Relaxed structures: Mo2Co2Ni

Biaxial strain was applied to Mo2Co2Ni in the (110) plane. Positive strain is tensile. Indices refer to the conventional cell of the ordered crystal (I4/mmm). The atoms and the rest of the lattice relaxed, so that the only stress is the imposed one.

Mo2Co2Ni (I4/mmm), +0.75% biaxial strain in the (110) plane, spin-polarized, relaxed in PBEsol:
{"group": "Fmmm", "cell": {"a": 3.636, "b": 3.704, "c": 18.387}, "sites": [["Co", "8i", 0, 0, 0.4123], ["Mo", "8i", 0, 0, 0.1874], ["Ni", "4a", 0, 0, 0]]}

Mo2Co2Ni (I4/mmm), +1.5% biaxial strain in the (110) plane, spin-polarized, relaxed in PBEsol:
{"group": "Fmmm", "cell": {"a": 3.594, "b": 3.732, "c": 18.523}, "sites": [["Co", "8i", 0, 0, 0.4121], ["Mo", "8i", 0, 0, 0.1876], ["Ni", "4a", 0, 0, 0]]}

Mo2Co2Ni (I4/mmm), +2.25% biaxial strain in the (110) plane, spin-polarized, relaxed in PBEsol:
{"group": "Fmmm", "cell": {"a": 3.551, "b": 3.759, "c": 18.66}, "sites": [["Co", "8i", 0, 0, 0.412], ["Mo", "8i", 0, 0, 0.1878], ["Ni", "4a", 0, 0, 0]]}

Mo2Co2Ni (I4/mmm), +2.25% biaxial strain in the (110) plane, other dimensions held, spin-polarized, relaxed in PBEsol:
{"group": "Fmmm", "cell": {"a": 3.677, "b": 3.759, "c": 18.66}, "sites": [["Co", "8i", 0, 0, 0.412], ["Mo", "8i", 0, 0, 0.1874], ["Ni", "4a", 0, 0, 0]]}
